Relaxed structures: KNaZn2P2

In KNaZn2P2, every P atom was replaced by As or Sb. Each began in the structure of KNaZn2P2, and the atoms and the lattice relaxed within its symmetry.

KNaZn2P2 (P-3m1), relaxed in PBEsol (VASP):
{"group": "P-3m1", "cell": {"a": 4.02, "c": 9.274}, "sites": [["K", "1a", 0, 0, 0], ["Na", "1b", 0, 0, 0.5], ["P", "2d", "1/3", "2/3", 0.7305], ["Zn", "2d", "1/3", "2/3", 0.2759]]}

KNaZn2P2 (P-3m1), relaxed in SOGGA (VASP):
{"group": "P-3m1", "cell": {"a": 4.01, "c": 9.201}, "sites": [["K", "1a", 0, 0, 0], ["Na", "1b", 0, 0, 0.5], ["P", "2d", "1/3", "2/3", 0.7298], ["Zn", "2d", "1/3", "2/3", 0.2768]]}

KNaZn2As2 (P-3m1), relaxed in PBEsol (VASP):
{"group": "P-3m1", "cell": {"a": 4.175, "c": 9.353}, "sites": [["As", "2d", "1/3", "2/3", 0.7312], ["K", "1a", 0, 0, 0], ["Na", "1b", 0, 0, 0.5], ["Zn", "2d", "1/3", "2/3", 0.2792]]}

KNaZn2As2 (P-3m1), relaxed in SOGGA (VASP):
{"group": "P-3m1", "cell": {"a": 4.164, "c": 9.275}, "sites": [["As", "2d", "1/3", "2/3", 0.7305], ["K", "1a", 0, 0, 0], ["Na", "1b", 0, 0, 0.5], ["Zn", "2d", "1/3", "2/3", 0.2798]]}

KNaZn2Sb2 (P-3m1), relaxed in PBEsol (VASP):
{"group": "P-3m1", "cell": {"a": 4.481, "c": 9.568}, "sites": [["K", "1a", 0, 0, 0], ["Na", "1b", 0, 0, 0.5], ["Sb", "2d", "1/3", "2/3", 0.7312], ["Zn", "2d", "1/3", "2/3", 0.2886]]}

KNaZn2Sb2 (P-3m1), relaxed in SOGGA (VASP):
{"group": "P-3m1", "cell": {"a": 4.472, "c": 9.417}, "sites": [["K", "1a", 0, 0, 0], ["Na", "1b", 0, 0, 0.5], ["Sb", "2d", "1/3", "2/3", 0.7295], ["Zn", "2d", "1/3", "2/3", 0.2939]]}

KNaZn2As2 (P-3m1), held on the lattice of KNaZn2P2, relaxed in r2SCAN (VASP):
{"group": "P-3m1", "cell": {"a": 4.031, "c": 9.313}, "sites": [["As", "2d", "1/3", "2/3", 0.7308], ["K", "1a", 0, 0, 0], ["Na", "1b", 0, 0, 0.5], ["Zn", "2d", "1/3", "2/3", 0.2789]]}

KNaZn2As2 (P-3m1), held on the lattice of KNaZn2P2, relaxed in PBEsol (VASP):
{"group": "P-3m1", "cell": {"a": 4.02, "c": 9.274}, "sites": [["As", "2d", "1/3", "2/3", 0.733], ["K", "1a", 0, 0, 0], ["Na", "1b", 0, 0, 0.5], ["Zn", "2d", "1/3", "2/3", 0.2791]]}

KNaZn2As2 (P-3m1), held on the lattice of KNaZn2P2, relaxed in SOGGA (VASP):
{"group": "P-3m1", "cell": {"a": 4.009, "c": 9.202}, "sites": [["As", "2d", "1/3", "2/3", 0.7325], ["K", "1a", 0, 0, 0], ["Na", "1b", 0, 0, 0.5], ["Zn", "2d", "1/3", "2/3", 0.2803]]}
